Relaxed structures: VAl3

Biaxial strain was applied to VAl3 in the (110) plane. Positive strain is tensile. The atoms and the rest of the lattice relaxed, so that the only stress is the imposed one.

VAl3 (I4/mmm), relaxed in LDA (GPAW):
{"group": "I4/mmm", "cell": {"a": 3.707, "c": 8.187}, "sites": [["Al", "2b", 0, 0, 0.5], ["Al", "4d", 0, 0.5, 0.25], ["V", "2a", 0, 0, 0]]}

VAl3 (I4/mmm), relaxed in TPSS (VASP):
{"group": "I4/mmm", "cell": {"a": 3.746, "c": 8.261}, "sites": [["Al", "2b", 0, 0, 0.5], ["Al", "4d", 0, 0.5, 0.25], ["V", "2a", 0, 0, 0]]}

VAl3 (I4/mmm), relaxed in HSE06 (VASP):
{"group": "I4/mmm", "cell": {"a": 3.736, "c": 8.237}, "sites": [["Al", "2b", 0, 0, 0.5], ["Al", "4d", 0, 0.5, 0.25], ["V", "2a", 0, 0, 0]]}

VAl3 (I4/mmm), -1% biaxial strain in the (110) plane, relaxed in r2SCAN (VASP):
{"group": "Fmmm", "cell": {"a": 5.239, "b": 5.305, "c": 8.153}, "sites": [["Al", "4b", 0, 0, 0.5], ["Al", "8f", 0.25, 0.25, 0.25], ["V", "4a", 0, 0, 0]]}

VAl3 (I4/mmm), -1% biaxial strain in the (110) plane, relaxed in PBEsol (VASP):
{"group": "Fmmm", "cell": {"a": 5.236, "b": 5.302, "c": 8.166}, "sites": [["Al", "4b", 0, 0, 0.5], ["Al", "8f", 0.25, 0.25, 0.25], ["V", "4a", 0, 0, 0]]}

VAl3 (I4/mmm), -1% biaxial strain in the (110) plane, relaxed in LDA (GPAW):
{"group": "Fmmm", "cell": {"a": 5.19, "b": 5.256, "c": 8.105}, "sites": [["Al", "4b", 0, 0, 0.5], ["Al", "8f", 0.25, 0.25, 0.25], ["V", "4a", 0, 0, 0]]}

VAl3 (I4/mmm), -1% biaxial strain in the (110) plane, relaxed in TPSS (VASP):
{"group": "Fmmm", "cell": {"a": 5.245, "b": 5.311, "c": 8.179}, "sites": [["Al", "4b", 0, 0, 0.5], ["Al", "8f", 0.25, 0.25, 0.25], ["V", "4a", 0, 0, 0]]}

VAl3 (I4/mmm), -1% biaxial strain in the (110) plane, relaxed in HSE06 (VASP):
{"group": "Fmmm", "cell": {"a": 5.227, "b": 5.294, "c": 8.165}, "sites": [["Al", "4b", 0, 0, 0.5], ["Al", "8f", 0.25, 0.25, 0.25], ["V", "4a", 0, 0, 0]]}

VAl3 (I4/mmm), -1% biaxial strain in the (110) plane, relaxed in WC (SIESTA):
{"group": "Fmmm", "cell": {"a": 5.249, "b": 5.315, "c": 8.185}, "sites": [["Al", "4b", 0, 0, 0.5], ["Al", "8f", 0.25, 0.25, 0.25], ["V", "4a", 0, 0, 0]]}

VAl3 (I4/mmm), +1% biaxial strain in the (110) plane, relaxed in r2SCAN (VASP):
{"group": "Fmmm", "cell": {"a": 5.28, "b": 5.345, "c": 8.318}, "sites": [["Al", "4b", 0, 0, 0.5], ["Al", "8f", 0.25, 0.25, 0.25], ["V", "4a", 0, 0, 0]]}

VAl3 (I4/mmm), +1% biaxial strain in the (110) plane, relaxed in PBEsol (VASP):
{"group": "Fmmm", "cell": {"a": 5.276, "b": 5.341, "c": 8.331}, "sites": [["Al", "4b", 0, 0, 0.5], ["Al", "8f", 0.25, 0.25, 0.25], ["V", "4a", 0, 0, 0]]}

VAl3 (I4/mmm), +1% biaxial strain in the (110) plane, relaxed in LDA (GPAW):
{"group": "Fmmm", "cell": {"a": 5.229, "b": 5.295, "c": 8.269}, "sites": [["Al", "4b", 0, 0, 0.5], ["Al", "8f", 0.25, 0.25, 0.25], ["V", "4a", 0, 0, 0]]}

VAl3 (I4/mmm), +1% biaxial strain in the (110) plane, relaxed in TPSS (VASP):
{"group": "Fmmm", "cell": {"a": 5.285, "b": 5.351, "c": 8.344}, "sites": [["Al", "4b", 0, 0, 0.5], ["Al", "8f", 0.25, 0.25, 0.25], ["V", "4a", 0, 0, 0]]}

VAl3 (I4/mmm), +1% biaxial strain in the (110) plane, relaxed in HSE06 (VASP):
{"group": "Fmmm", "cell": {"a": 5.266, "b": 5.333, "c": 8.33}, "sites": [["Al", "4b", 0, 0, 0.5], ["Al", "8f", 0.25, 0.25, 0.25], ["V", "4a", 0, 0, 0]]}

VAl3 (I4/mmm), +1% biaxial strain in the (110) plane, relaxed in WC (SIESTA):
{"group": "Fmmm", "cell": {"a": 5.29, "b": 5.355, "c": 8.35}, "sites": [["Al", "4b", 0, 0, 0.5], ["Al", "8f", 0.25, 0.25, 0.25], ["V", "4a", 0, 0, 0]]}

VAl3 (I4/mmm), +2% biaxial strain in the (110) plane, relaxed in r2SCAN (VASP):
{"group": "Fmmm", "cell": {"a": 5.269, "b": 5.398, "c": 8.4}, "sites": [["Al", "4b", 0, 0, 0.5], ["Al", "8f", 0.25, 0.25, 0.25], ["V", "4a", 0, 0, 0]]}

VAl3 (I4/mmm), +2% biaxial strain in the (110) plane, relaxed in PBEsol (VASP):
{"group": "Fmmm", "cell": {"a": 5.265, "b": 5.394, "c": 8.414}, "sites": [["Al", "4b", 0, 0, 0.5], ["Al", "8f", 0.25, 0.25, 0.25], ["V", "4a", 0, 0, 0]]}

VAl3 (I4/mmm), +2% biaxial strain in the (110) plane, relaxed in LDA (GPAW):
{"group": "Fmmm", "cell": {"a": 5.218, "b": 5.347, "c": 8.35}, "sites": [["Al", "4b", 0, 0, 0.5], ["Al", "8f", 0.25, 0.25, 0.25], ["V", "4a", 0, 0, 0]]}

VAl3 (I4/mmm), +2% biaxial strain in the (110) plane, relaxed in TPSS (VASP):
{"group": "Fmmm", "cell": {"a": 5.275, "b": 5.404, "c": 8.426}, "sites": [["Al", "4b", 0, 0, 0.5], ["Al", "8f", 0.25, 0.25, 0.25], ["V", "4a", 0, 0, 0]]}

VAl3 (I4/mmm), +2% biaxial strain in the (110) plane, relaxed in HSE06 (VASP):
{"group": "Fmmm", "cell": {"a": 5.254, "b": 5.385, "c": 8.413}, "sites": [["Al", "4b", 0, 0, 0.5], ["Al", "8f", 0.25, 0.25, 0.25], ["V", "4a", 0, 0, 0]]}

VAl3 (I4/mmm), +2% biaxial strain in the (110) plane, relaxed in WC (SIESTA):
{"group": "Fmmm", "cell": {"a": 5.279, "b": 5.408, "c": 8.433}, "sites": [["Al", "4b", 0, 0, 0.5], ["Al", "8f", 0.25, 0.25, 0.25], ["V", "4a", 0, 0, 0]]}

VAl3 (I4/mmm), +2% biaxial strain in the (110) plane, other dimensions held, relaxed in r2SCAN (VASP):
{"group": "Fmmm", "cell": {"a": 5.292, "b": 5.398, "c": 8.4}, "sites": [["Al", "4b", 0, 0, 0.5], ["Al", "8f", 0.25, 0.25, 0.25], ["V", "4a", 0, 0, 0]]}

VAl3 (I4/mmm), +2% biaxial strain in the (110) plane, other dimensions held, relaxed in PBEsol (VASP):
{"group": "Fmmm", "cell": {"a": 5.289, "b": 5.394, "c": 8.414}, "sites": [["Al", "4b", 0, 0, 0.5], ["Al", "8f", 0.25, 0.25, 0.25], ["V", "4a", 0, 0, 0]]}

VAl3 (I4/mmm), +2% biaxial strain in the (110) plane, other dimensions held, relaxed in LDA (GPAW):
{"group": "Fmmm", "cell": {"a": 5.242, "b": 5.347, "c": 8.35}, "sites": [["Al", "4b", 0, 0, 0.5], ["Al", "8f", 0.25, 0.25, 0.25], ["V", "4a", 0, 0, 0]]}

VAl3 (I4/mmm), +2% biaxial strain in the (110) plane, other dimensions held, relaxed in TPSS (VASP):
{"group": "Fmmm", "cell": {"a": 5.298, "b": 5.404, "c": 8.426}, "sites": [["Al", "4b", 0, 0, 0.5], ["Al", "8f", 0.25, 0.25, 0.25], ["V", "4a", 0, 0, 0]]}

VAl3 (I4/mmm), +2% biaxial strain in the (110) plane, other dimensions held, relaxed in HSE06 (VASP):
{"group": "Fmmm", "cell": {"a": 5.28, "b": 5.385, "c": 8.413}, "sites": [["Al", "4b", 0, 0, 0.5], ["Al", "8f", 0.25, 0.25, 0.25], ["V", "4a", 0, 0, 0]]}

VAl3 (I4/mmm), +2% biaxial strain in the (110) plane, other dimensions held, relaxed in WC (SIESTA):
{"group": "Fmmm", "cell": {"a": 5.302, "b": 5.408, "c": 8.433}, "sites": [["Al", "4b", 0, 0, 0.5], ["Al", "8f", 0.25, 0.25, 0.25], ["V", "4a", 0, 0, 0]]}
